Relaxed structures: IrO2

The amount of P in IrO2 was varied, by putting it in place of one O atom in cells of 24 and 12 atoms. In each cell the atoms and the lattice relaxed.

P substituting for O in IrO2 (Pa-3), 6.25% P, relaxed in r2SCAN (VASP):
{"group": "R3", "cell": {"a": 7.144, "c": 16.589}, "sites": [["Ir", "3a", 0, 0, 0.5021], ["Ir", "3a", 0, 0, 0.9982], ["Ir", "9b", 0.0085, 0.5042, 0.0008], ["Ir", "9b", 0.1713, 0.3426, 0.8325], ["O", "3a", 0, 0, 0.1806], ["O", "3a", 0, 0, 0.3238], ["O", "3a", 0, 0, 0.6944], ["O", "9b", 0.0216, 0.765, 0.4425], ["O", "9b", 0.0343, 0.7644, 0.9421], ["O", "9b", 0.0984, 0.3994, 0.2255], ["O", "9b", 0.1005, 0.4058, 0.7229], ["P", "3a", 0, 0, 0.8018]]}

P substituting for O in IrO2 (Pa-3), 6.25% P, relaxed in PBEsol (VASP):
{"group": "R3", "cell": {"a": 7.109, "c": 16.491}, "sites": [["Ir", "3a", 0, 0, 0.502], ["Ir", "3a", 0, 0, 0.9979], ["Ir", "9b", 0.0076, 0.5037, 0.0008], ["Ir", "9b", 0.1717, 0.3437, 0.8326], ["O", "3a", 0, 0, 0.1816], ["O", "3a", 0, 0, 0.3245], ["O", "3a", 0, 0, 0.6926], ["O", "9b", 0.0211, 0.7644, 0.4426], ["O", "9b", 0.0334, 0.7637, 0.9421], ["O", "9b", 0.0985, 0.3998, 0.2255], ["O", "9b", 0.1003, 0.4064, 0.7228], ["P", "3a", 0, 0, 0.8025]]}

P substituting for O in IrO2 (Pa-3), 12.5% P, relaxed in r2SCAN (VASP) (doubtful):
{"group": "R3", "cell": {"a": 7.3, "c": 8.233}, "sites": [["Ir", "3a", 0, 0, 0.5015], ["Ir", "9b", 0.1671, 0.3348, 0.8329], ["O", "3a", 0, 0, 0.9017], ["O", "9b", 0.0299, 0.767, 0.614], ["O", "9b", 0.0985, 0.4059, 0.0521], ["P", "3a", 0, 0, 0.0999]]}

P substituting for O in IrO2 (Pa-3), 12.5% P, relaxed in PBEsol (VASP):
{"group": "R3", "cell": {"a": 7.266, "c": 8.177}, "sites": [["Ir", "3a", 0, 0, 0.5008], ["Ir", "9b", 0.0005, 0.5003, 0.5], ["O", "3a", 0, 0, 0.8992], ["O", "9b", 0.0295, 0.767, 0.6136], ["O", "9b", 0.0974, 0.4057, 0.0524], ["P", "3a", 0, 0, 0.102]]}
